Relaxed structures: Li2NbOsO6

In Li2NbOsO6, every Nb atom was replaced by V or Ta. Each began in the structure of Li2NbOsO6, and the atoms and the lattice relaxed within its symmetry.

Li2TaOsO6 (R3), spin-polarized, relaxed in PBE (VASP):
{"group": "R3", "cell": {"a": 5.17, "c": 13.729}, "sites": [["Li", "3a", 0, 0, 0.218], ["Li", "3a", 0, 0, 0.7154], ["O", "9b", 0.0024, 0.3806, 0.2529], ["O", "9b", 0.0082, 0.6265, 0.7522], ["Os", "3a", 0, 0, 0.9987], ["Ta", "3a", 0, 0, 0.4969]]}

Li2VOsO6 (R3), held on the lattice of Li2NbOsO6, relaxed in PBE (VASP):
{"group": "R3", "cell": {"a": 5.168, "c": 13.722}, "sites": [["Li", "3a", 0, 0, 0.2166], ["Li", "3a", 0, 0, 0.7033], ["O", "9b", 0.005, 0.4017, 0.2551], ["O", "9b", 0.0758, 0.7412, 0.0887], ["Os", "3a", 0, 0, 0.9994], ["V", "3a", 0, 0, 0.4935]]}
